CuSnAl2S5 (P3m1)

This crystal was derived from CuGeAl2Te5 (P3m1; itself made from Ge2Sb2Te5 by substitution) by replacing Te by S, then replacing Ge by Sn.

rev-vdW-DF2: plane-wave DFT (Quantum ESPRESSO), gave the structure

Computing times, on virtual CPUs of a shared server
Method | k-points | One run
rev-vdW-DF2 (Quantum ESPRESSO) | 10×10×2 | 5.3 min on 8 CPUs
One run is the wall time to compute the 9-atom cell from scratch, at fixed geometry with those k-points, plus any analysis of its bands, orbitals and charges, which differs between methods.

A machine-learned potential finds that this structure, once disturbed, distorts and gains at least 71 meV per atom. The density of states is a broadened average over interpolated bands, and can be 20% or more from the value at the Fermi level itself. The formation energy's elemental references include the S8 molecule.

The crystal is trigonal (P3m1). Its primitive cell in POSCAR format:
CuSnAl2S5
1.0
3.5785 0 0
-1.7892 3.0991 0
0 0 14.976
Al Cu Sn S
2 1 1 5
Direct
0 0 0.6683
0 0 0.3176
0.6667 0.3333 0.1217
0.3333 0.6667 0.906
0 0 0.0203
0.6667 0.3333 0.7755
0.3333 0.6667 0.2049
0.3333 0.6667 0.5948
0.6667 0.3333 0.391

Formation energy (eV/atom): rev-vdW-DF2 gives −0.768
Volume per atom (Å³): rev-vdW-DF2 gives 18.45
Density of states at E_F (states/eV per atom): rev-vdW-DF2 gives 0.32

It has no band gap in rev-vdW-DF2, and the states at the Fermi level are mainly S p and Cu d.